Relaxed structures: NaLiTa2O6

In NaLiTa2O6, one Ta atom in 8 (site 2 of 2) was replaced by Ti, Hf or W. All runs used one cell of 40 atoms, in which the atoms and the lattice relaxed.

Ti substituting for Ta (site 2 of 2) in NaLiTa2O6 (R3), 1 in 8, spin-polarized, relaxed in PBEsol (Quantum ESPRESSO):
{"group": "R3", "cell": {"a": 10.665, "c": 13.719}, "sites": [["Li", "3a", 0, 0, 0.7831], ["Li", "9b", 0.1698, 0.8291, 0.1141], ["Na", "3a", 0, 0, 0.2631], ["Na", "9b", 0.0075, 0.5035, 0.2538], ["O", "9b", 0.0012, 0.804, 0.7385], ["O", "9b", 0.0034, 0.3046, 0.7345], ["O", "9b", 0.0082, 0.2176, 0.2325], ["O", "9b", 0.0328, 0.8674, 0.4046], ["O", "9b", 0.0392, 0.1613, 0.9007], ["O", "9b", 0.0468, 0.6668, 0.9042], ["O", "9b", 0.1687, 0.1383, 0.0702], ["O", "9b", 0.1702, 0.0552, 0.5675], ["Ta", "3a", 0, 0, 0.9978], ["Ta", "9b", 0.001, 0.4989, 0.4929], ["Ta", "9b", 0.0016, 0.5021, 0.998], ["Ti", "3a", 0, 0, 0.4962]]}

Hf substituting for Ta (site 2 of 2) in NaLiTa2O6 (R3), 1 in 8, spin-polarized, relaxed in PBEsol (Quantum ESPRESSO):
{"group": "R3", "cell": {"a": 10.721, "c": 13.812}, "sites": [["Hf", "3a", 0, 0, 0.4877], ["Li", "3a", 0, 0, 0.7835], ["Li", "9b", 0.1646, 0.8293, 0.1156], ["Na", "3a", 0, 0, 0.2552], ["Na", "9b", 0.0008, 0.5003, 0.2577], ["O", "9b", 0.0002, 0.3027, 0.7385], ["O", "9b", 0.0028, 0.8043, 0.7375], ["O", "9b", 0.0035, 0.2141, 0.2356], ["O", "9b", 0.0039, 0.7147, 0.2336], ["O", "9b", 0.0239, 0.8557, 0.3993], ["O", "9b", 0.0431, 0.1616, 0.9015], ["O", "9b", 0.1691, 0.1341, 0.0699], ["O", "9b", 0.1778, 0.0518, 0.5687], ["Ta", "3a", 0, 0, 0.9978], ["Ta", "9b", 0.0007, 0.4997, 0.4943], ["Ta", "9b", 0.1675, 0.3356, 0.3312]]}

W substituting for Ta (site 2 of 2) in NaLiTa2O6 (R3), 1 in 8, spin-polarized, relaxed in PBEsol (Quantum ESPRESSO):
{"group": "R3", "cell": {"a": 10.706, "c": 13.678}, "sites": [["Li", "3a", 0, 0, 0.7837], ["Li", "9b", 0.0102, 0.5012, 0.7793], ["Na", "3a", 0, 0, 0.255], ["Na", "9b", 0.0019, 0.5028, 0.2532], ["O", "9b", 0.0026, 0.7162, 0.2379], ["O", "9b", 0.006, 0.2151, 0.2332], ["O", "9b", 0.0062, 0.3057, 0.7347], ["O", "9b", 0.0406, 0.8753, 0.4083], ["O", "9b", 0.0411, 0.1615, 0.9011], ["O", "9b", 0.1335, 0.6678, 0.4064], ["O", "9b", 0.1669, 0.0485, 0.5699], ["O", "9b", 0.1671, 0.1383, 0.0708], ["Ta", "3a", 0, 0, 0.9977], ["Ta", "9b", 0.0019, 0.5006, 0.4926], ["Ta", "9b", 0.1659, 0.3344, 0.3281], ["W", "3a", 0, 0, 0.4915]]}
